Crystal record: Sn8S2Se5Te (Pm)

This crystal was modelled from Ge8S2Se5Te (Pm; itself made from GeSe by substitution) by replacing Ge by Sn.

We optimised the atoms and lattice with plane-wave rev-vdW-DF2 in VASP, keeping the symmetry.

Computing times, on virtual CPUs of a shared server
Method | k-points | One run
rev-vdW-DF2 (VASP) | 4×8×3 | 4 min on 16 CPUs
One run is the wall time to compute the 16-atom cell from scratch, at fixed geometry with those k-points, plus any analysis of its bands, orbitals and charges, which differs between methods.

Spin-orbit coupling is left out of the properties listed below, though the crystal holds Te. The formation energy's elemental references include the S8 molecule. In rev-vdW-DF2, the conduction edge lies off the points of symmetry and was only roughly located, which at times puts the electron mass 10% or more off. In rev-vdW-DF2, the valence edge lies off the points of symmetry and was only roughly located, which at times puts the hole mass 10% or more off.

The crystal is monoclinic (Pm). Its primitive cell in extended XYZ format, in Å:
16
Lattice="8.9562 0 0.0388 0 4.1883 0 -0.0378 0 11.636" pbc="T T T"
S 2.148 2.094 9.961
S 6.778 0 1.747
Sn 0.531 2.094 1.268
Sn 3.865 0 10.268
Sn 2.698 0 4.392
Sn 1.783 2.094 7.336
Sn 5.083 2.094 1.359
Sn 8.453 0 10.329
Sn 6.932 0 4.381
Sn 6.236 2.094 7.27
Se 2.386 0 1.608
Se 8.845 0 7.609
Se 4.578 2.094 4.121
Se 6.584 2.094 10.039
Se 4.346 0 7.508
Te 0.1 2.094 4.202

Property | rev-vdW-DF2
Band gap (eV) | 0.54
Formation energy (eV/atom) | −0.472
Volume per atom (Å³) | 27.28
Harmonic-mean electron mass (m_e) | 0.191
Harmonic-mean hole mass (m_e) | 0.42

In rev-vdW-DF2 the gap is indirect; the valence edge is mainly Se p and Sn s.